Trigonal Pt4IrAl3 from first principles

Pt4IrAl3 was derived from Rh4CoAl3 (P3m1; itself made from Rh by substitution) by replacing Rh by Pt, then replacing Co by Ir.

PBEsol: plane-wave DFT (VASP), gave the structure
MACE-MPA-0: machine-learned potential, relaxed for itself

Computing times, on virtual CPUs of a shared server
Method | k-points | One run
PBEsol (VASP) | 16×16×3 | not given
r2SCAN (GPAW) | 16×16×3 | 5.3 min on 8 CPUs
MACE-MPA-0 | n/a | under 1 s on 1 CPU
One run is the wall time to compute the 8-atom cell from scratch, at fixed geometry with those k-points, plus any analysis of its bands, orbitals and charges, which differs between methods.

The density of states is a broadened average over interpolated bands, and can be 20% or more from the value at the Fermi level itself.

The crystal is trigonal (P3m1). Its primitive cell in fractional coordinates:
a, b, c = 2.853, 2.853, 16.523 Å; α, β, γ = 90°, 90°, 120°
Al 0.6667 0.3333 0.1268
Al 0 0 0.3719
Al 0.3333 0.6667 0.7521
Ir 0 0 0.8675
Pt 0.3333 0.6667 0.0095
Pt 0.3333 0.6667 0.2493
Pt 0.3333 0.6667 0.489
Pt 0.6667 0.3333 0.6339

At 0 K, MACE-MPA-0 finds no imaginary vibration in a supercell of 32 atoms.

Property | Method and value
Formation energy (eV/atom) | PBEsol gives −0.623, MACE-MPA-0 gives −0.654
Volume per atom (Å³) | PBEsol gives 14.55, MACE-MPA-0 gives 14.93
Bulk modulus (GPa) | MACE-MPA-0 gives 196
Density of states at E_F (states/eV per atom) | PBEsol gives 0.51

It has no band gap in PBEsol, and the states at the Fermi level are mainly Pt d.